Relaxed structures: TaVO5

Hydrostatic pressure was applied to TaVO5. The atoms and the lattice relaxed at each pressure.

TaVO5 (Pm), at 1.5 GPa, relaxed in PBEsol (VASP):
{"group": "Pm", "cell": {"a": 3.767, "b": 3.619, "c": 6.345, "beta": 100.97}, "sites": [["O", "1a", 0.2285, 0, 0.8891], ["O", "1a", 0.3921, 0, 0.4982], ["O", "1a", 0.8045, 0, 0.1392], ["O", "1b", 0.3306, 0.5, 0.2037], ["O", "1b", 0.752, 0.5, 0.7323], ["Ta", "1a", 0.6891, 0, 0.808], ["V", "1a", 0.3033, 0, 0.2294]]}

TaVO5 (Pm), at 3 GPa, relaxed in PBEsol (VASP):
{"group": "Pm", "cell": {"a": 3.747, "b": 3.603, "c": 6.285, "beta": 100.04}, "sites": [["O", "1a", 0.2328, 0, 0.8917], ["O", "1a", 0.3849, 0, 0.5013], ["O", "1a", 0.8004, 0, 0.1394], ["O", "1b", 0.3257, 0.5, 0.2055], ["O", "1b", 0.7639, 0.5, 0.7265], ["Ta", "1a", 0.6943, 0, 0.8052], ["V", "1a", 0.298, 0, 0.2303]]}

TaVO5 (Pm), at 4.5 GPa, relaxed in PBEsol (VASP):
{"group": "Pm", "cell": {"a": 3.729, "b": 3.589, "c": 6.235, "beta": 99.25}, "sites": [["O", "1a", 0.2364, 0, 0.8939], ["O", "1a", 0.3785, 0, 0.5041], ["O", "1a", 0.7973, 0, 0.1395], ["O", "1b", 0.3222, 0.5, 0.2072], ["O", "1b", 0.7736, 0.5, 0.721], ["Ta", "1a", 0.6989, 0, 0.8028], ["V", "1a", 0.2932, 0, 0.2313]]}

TaVO5 (Pm), at 6 GPa, relaxed in PBEsol (VASP):
{"group": "Pm", "cell": {"a": 3.71, "b": 3.565, "c": 6.123, "beta": 94.73}, "sites": [["O", "1a", 0.2435, 0, 0.8966], ["O", "1a", 0.4109, 0, 0.5061], ["O", "1a", 0.7675, 0, 0.1369], ["O", "1b", 0.2504, 0.5, 0.214], ["O", "1b", 0.8063, 0.5, 0.7118], ["Ta", "1a", 0.7188, 0, 0.8002], ["V", "1a", 0.3026, 0, 0.2345]]}
